Relaxed structures: In5Te6

Biaxial strain was applied to In5Te6 in the (010) plane. Positive strain is tensile. The atoms and the rest of the lattice relaxed, so that the only stress is the imposed one.

In5Te6 (C2/m), relaxed in r2SCAN+rVV10+SOC:
{"group": "C2/m", "cell": {"a": 7.424, "b": 12.864, "c": 7.455, "beta": 109.69}, "sites": [["In", "2a", 0, 0, 0], ["In", "4g", 0, 0.3232, 0], ["In", "4h", 0, 0.1628, 0.5], ["Te", "4i", 0.2464, 0.5, 0.2434], ["Te", "8j", 0.2463, 0.3358, 0.7464]]}

In5Te6 (C2/m), relaxed in HSE06:
{"group": "C2/m", "cell": {"a": 7.466, "b": 12.903, "c": 7.493, "beta": 109.51}, "sites": [["In", "2a", 0, 0, 0], ["In", "4g", 0, 0.3238, 0], ["In", "4h", 0, 0.1628, 0.5], ["Te", "4i", 0.2474, 0.5, 0.2382], ["Te", "8j", 0.2499, 0.1655, 0.2484]]}

In5Te6 (C2/m), -1.5% biaxial strain in the (010) plane, relaxed in r2SCAN:
{"group": "C2/m", "cell": {"a": 7.373, "b": 13.093, "c": 7.394, "beta": 109.61}, "sites": [["In", "2a", 0, 0, 0], ["In", "4g", 0, 0.323, 0], ["In", "4h", 0, 0.1621, 0.5], ["Te", "4i", 0.2464, 0.5, 0.2437], ["Te", "8j", 0.2466, 0.3352, 0.7467]]}

In5Te6 (C2/m), -1.5% biaxial strain in the (010) plane, relaxed in PBEsol:
{"group": "C2/m", "cell": {"a": 7.259, "b": 12.961, "c": 7.31, "beta": 109.87}, "sites": [["In", "2a", 0, 0, 0], ["In", "4g", 0, 0.3187, 0], ["In", "4h", 0, 0.1604, 0.5], ["Te", "4i", 0.2419, 0.5, 0.2435], ["Te", "8j", 0.2403, 0.3378, 0.7411]]}

In5Te6 (C2/m), -1.5% biaxial strain in the (010) plane, relaxed in HSE06:
{"group": "C2/m", "cell": {"a": 7.352, "b": 13.05, "c": 7.384, "beta": 109.51}, "sites": [["In", "2a", 0, 0, 0], ["In", "4g", 0, 0.3218, 0], ["In", "4h", 0, 0.1614, 0.5], ["Te", "4i", 0.2458, 0.5, 0.2407], ["Te", "8j", 0.2469, 0.3354, 0.7481]]}

In5Te6 (C2/m), -3% biaxial strain in the (010) plane, relaxed in r2SCAN:
{"group": "C2/m", "cell": {"a": 7.261, "b": 13.278, "c": 7.281, "beta": 109.61}, "sites": [["In", "2a", 0, 0, 0], ["In", "4g", 0, 0.3212, 0], ["In", "4h", 0, 0.1608, 0.5], ["Te", "4i", 0.2439, 0.5, 0.2449], ["Te", "8j", 0.2443, 0.336, 0.7448]]}

In5Te6 (C2/m), -3% biaxial strain in the (010) plane, relaxed in PBEsol:
{"group": "C2/m", "cell": {"a": 7.148, "b": 13.138, "c": 7.198, "beta": 109.87}, "sites": [["In", "2a", 0, 0, 0], ["In", "4g", 0, 0.3166, 0], ["In", "4h", 0, 0.1589, 0.5], ["Te", "4i", 0.2383, 0.5, 0.2443], ["Te", "8j", 0.2377, 0.3386, 0.7389]]}

In5Te6 (C2/m), -3% biaxial strain in the (010) plane, relaxed in HSE06:
{"group": "C2/m", "cell": {"a": 7.24, "b": 13.243, "c": 7.271, "beta": 109.51}, "sites": [["In", "2a", 0, 0, 0], ["In", "4g", 0, 0.3194, 0], ["In", "4h", 0, 0.16, 0.5], ["Te", "4i", 0.2439, 0.5, 0.2426], ["Te", "8j", 0.2439, 0.3366, 0.7453]]}

In5Te6 (C2/m), -4.5% biaxial strain in the (010) plane, relaxed in r2SCAN:
{"group": "C2/m", "cell": {"a": 7.148, "b": 13.478, "c": 7.168, "beta": 109.61}, "sites": [["In", "2a", 0, 0, 0], ["In", "4g", 0, 0.3194, 0], ["In", "4h", 0, 0.1594, 0.5], ["Te", "4i", 0.2411, 0.5, 0.2455], ["Te", "8j", 0.2425, 0.3365, 0.7434]]}

In5Te6 (C2/m), -4.5% biaxial strain in the (010) plane, relaxed in PBEsol:
{"group": "C2/m", "cell": {"a": 7.038, "b": 13.332, "c": 7.087, "beta": 109.87}, "sites": [["In", "2a", 0, 0, 0], ["In", "4g", 0, 0.3143, 0], ["In", "4h", 0, 0.1571, 0.5], ["Te", "4i", 0.2342, 0.5, 0.2442], ["Te", "8j", 0.2354, 0.3392, 0.7371]]}

In5Te6 (C2/m), -4.5% biaxial strain in the (010) plane, relaxed in r2SCAN+rVV10+SOC:
{"group": "C2/m", "cell": {"a": 7.091, "b": 13.41, "c": 7.119, "beta": 109.69}, "sites": [["In", "2a", 0, 0, 0], ["In", "4g", 0, 0.3185, 0], ["In", "4h", 0, 0.159, 0.5], ["Te", "4i", 0.2384, 0.5, 0.2464], ["Te", "8j", 0.2404, 0.3375, 0.7413]]}

In5Te6 (C2/m), -4.5% biaxial strain in the (010) plane, relaxed in HSE06:
{"group": "C2/m", "cell": {"a": 7.128, "b": 13.438, "c": 7.159, "beta": 109.51}, "sites": [["In", "2a", 0, 0, 0], ["In", "4g", 0, 0.3171, 0], ["In", "4h", 0, 0.1582, 0.5], ["Te", "4i", 0.2406, 0.5, 0.243], ["Te", "8j", 0.2415, 0.3373, 0.7432]]}

In5Te6 (C2/m), -4.5% biaxial strain in the (010) plane, other dimensions held, relaxed in r2SCAN:
{"group": "C2/m", "cell": {"a": 7.148, "b": 12.941, "c": 7.168, "beta": 109.61}, "sites": [["In", "2a", 0, 0, 0], ["In", "4g", 0, 0.3195, 0], ["In", "4h", 0, 0.1605, 0.5], ["Te", "4i", 0.2397, 0.5, 0.2471], ["Te", "8j", 0.2395, 0.3385, 0.74]]}

In5Te6 (C2/m), -4.5% biaxial strain in the (010) plane, other dimensions held, relaxed in PBEsol:
{"group": "C2/m", "cell": {"a": 7.038, "b": 12.798, "c": 7.087, "beta": 109.87}, "sites": [["In", "2a", 0, 0, 0], ["In", "4g", 0, 0.3131, 0], ["In", "4h", 0, 0.158, 0.5], ["Te", "4i", 0.2329, 0.5, 0.2444], ["Te", "8j", 0.2312, 0.3418, 0.7331]]}

In5Te6 (C2/m), -4.5% biaxial strain in the (010) plane, other dimensions held, relaxed in HSE06:
{"group": "C2/m", "cell": {"a": 7.128, "b": 12.903, "c": 7.159, "beta": 109.51}, "sites": [["In", "2a", 0, 0, 0], ["In", "4g", 0, 0.3174, 0], ["In", "4h", 0, 0.1595, 0.5], ["Te", "4i", 0.2391, 0.5, 0.2456], ["Te", "8j", 0.2382, 0.3391, 0.7392]]}
